Relaxed structures: In2AlAs2Sb

A uniaxial stress strained In2AlAs2Sb along [001]. Positive strain is tensile. Indices refer to the conventional cell of the ordered crystal (Imm2). On the tetragonal axes of the simpler crystal in which Al and In aren't told apart, [001] is of the type <001>. The atoms and the rest of the lattice relaxed, so that the only stress is the imposed one.

In2AlAs2Sb (Imm2), -1% uniaxial strain along [001], relaxed in PBEsol (VASP):
{"group": "Imm2", "cell": {"a": 4.32, "b": 4.348, "c": 18.109}, "sites": [["Al", "2a", 0, 0, 0.9086], ["As", "2b", 0, 0.5, 0.3373], ["As", "2b", 0, 0.5, 0.6705], ["In", "2a", 0, 0, 0.2538], ["In", "2a", 0, 0, 0.5879], ["Sb", "2b", 0, 0.5, 0.992]]}

In2AlAs2Sb (Imm2), -2% uniaxial strain along [001], relaxed in PBEsol (VASP):
{"group": "Imm2", "cell": {"a": 4.336, "b": 4.364, "c": 17.926}, "sites": [["Al", "2a", 0, 0, 0.9084], ["As", "2b", 0, 0.5, 0.3374], ["As", "2b", 0, 0.5, 0.6705], ["In", "2a", 0, 0, 0.2539], ["In", "2a", 0, 0, 0.5879], ["Sb", "2b", 0, 0.5, 0.9919]]}

In2AlAs2Sb (Imm2), -3% uniaxial strain along [001], relaxed in PBEsol (VASP):
{"group": "Imm2", "cell": {"a": 4.352, "b": 4.38, "c": 17.743}, "sites": [["Al", "2b", 0, 0.5, 0.9083], ["As", "2a", 0, 0, 0.3374], ["As", "2a", 0, 0, 0.6706], ["In", "2b", 0, 0.5, 0.2539], ["In", "2b", 0, 0.5, 0.588], ["Sb", "2a", 0, 0, 0.9917]]}

In2AlAs2Sb (Imm2), -3% uniaxial strain along [001], other dimensions held, relaxed in PBEsol (VASP):
{"group": "Imm2", "cell": {"a": 4.304, "b": 4.335, "c": 17.743}, "sites": [["Al", "2a", 0, 0, 0.9083], ["As", "2b", 0, 0.5, 0.3375], ["As", "2b", 0, 0.5, 0.6705], ["In", "2a", 0, 0, 0.254], ["In", "2a", 0, 0, 0.588], ["Sb", "2b", 0, 0.5, 0.9917]]}
